Computed properties of MgIn2P2 (P63/mmc)

This crystal was derived from SrIn2P2 (P63/mmc) by replacing Sr by Mg.

Structure relaxed by r2SCAN in our DFT code. Relaxed separately: PBEsol (our DFT code) and the machine-learned potential PET-OMat-S.

Computing times, on virtual CPUs of a shared AMD EPYC server
Method | k-points | One run
r2SCAN (our DFT code) | 9×9×2 | 34 s on 1 CPU
PBEsol (our DFT code) | 9×9×2 | 17 s on 1 CPU
r2SCAN+SOC (our DFT code) | 9×9×2 | 76 s on 1 CPU
SCAN+rVV10 (VASP) | 9×9×2 | not given
HSE06 (VASP) | 8×8×2 | not given
PET-OMat-S | n/a | under 1 s on 1 CPU
One run is the wall time to compute the 10-atom cell from scratch, at fixed geometry with those k-points, plus any analysis of its bands, orbitals and charges, which differs between methods. HSE06 (VASP) takes its exact exchange from every second k-point along each axis.

The formation energy's elemental references include orthorhombic P. The density of states is a broadened average over interpolated bands, and can be 20% or more from the value at the Fermi level itself.

Property | r2SCAN | PBEsol | PET-OMat-S
Formation energy (eV/atom) | −0.417 | −0.291 | −0.281
Volume per atom (Å³) | 22.83 | 22.43 | 23.36
Bulk modulus (GPa) | n/a | 62 | 54
Density of states at E_F (states/eV per atom) | 0.04 | 0.06 | n/a
Shear modulus (GPa) | n/a | 33 | 26
Debye temperature from elasticity (K) | n/a | 312 | 281
Highest phonon at Γ (cm⁻¹) | n/a | 285 | 270

It has no band gap in r2SCAN. It has none in HSE06 either.

At 0 K, PBEsol finds no imaginary vibration at the zone centre.

Hexagonal, P63/mmc (No. 194), with a = 3.937 Å, c = 17.004 Å
P 4f (2/3, 1/3, 0.0928)
Mg 2a (0, 0, 0)
In 4f (1/3, 2/3, 0.1675)